Relaxed structures: InTaO4

One point defect at a time was put into InTaO4: O vacancy (next to 1 In and 2 Ta); Ta vacancy. The perfect cell has 24 atoms. Its lattice was held, and the atoms relaxed.

InTaO4 (Cmmm), relaxed in PBEsol:
{"group": "Cmmm", "cell": {"a": 6.761, "b": 6.991, "c": 3.135}, "sites": [["In", "2a", 0, 0, 0], ["O", "4h", 0.2104, 0, 0.5], ["O", "4i", 0, 0.3189, 0], ["Ta", "2c", 0, 0.5, 0.5]]}

A neutral O vacancy (next to 1 In and 2 Ta) in InTaO4 (Cmmm), 24-atom cell, relaxed in PBEsol:
{"group": "Imm2", "cell": {"a": 6.761, "b": 12.54, "c": 6.991}, "sites": [["In", "2a", 0, 0, 0.9847], ["In", "2b", 0, 0.5, 0.1304], ["In", "4d", 0, 0.2545, 0.9978], ["O", "2a", 0, 0, 0.3045], ["O", "2a", 0, 0, 0.6731], ["O", "2b", 0, 0.5, 0.6409], ["O", "4d", 0, 0.2465, 0.681], ["O", "4d", 0, 0.2471, 0.3139], ["O", "8e", 0.2113, 0.3782, 0.0019], ["O", "8e", 0.2117, 0.1259, 0.9891], ["Ta", "4d", 0, 0.1211, 0.4855], ["Ta", "4d", 0, 0.3656, 0.5136]]}

A neutral Ta vacancy in InTaO4 (Cmmm), 24-atom cell, spin-polarized, relaxed in PBEsol:
23
Lattice="-6.7609 0 0 0 -6.9913 0 3.3804 3.4956 6.2699" pbc="T T T"
O -0.015 -4.753 0.051
In -3.396 -3.659 0.056
O -0.015 -2.184 0.075
O -4.819 -3.494 1.583
O -1.973 -3.494 1.583
Ta -0.016 -3.493 1.583
O -5.402 0.002 1.583
O -1.388 0.003 1.583
O -0.015 -4.802 3.091
In -3.396 -3.326 3.11
O -0.015 -2.233 3.114
In -0.014 -0.021 3.188
O -3.397 -1.23 3.305
O -3.394 1.558 3.496
Ta -3.395 0.112 4.645
O -1.976 -3.426 4.697
O 1.946 -3.424 4.698
O -1.435 -0.066 4.738
O 1.405 -0.065 4.739
Ta -0.014 -3.603 4.791
O -0.014 1.943 5.942
O -0.018 -2.26 6.13
In 3.366 -3.47 6.248
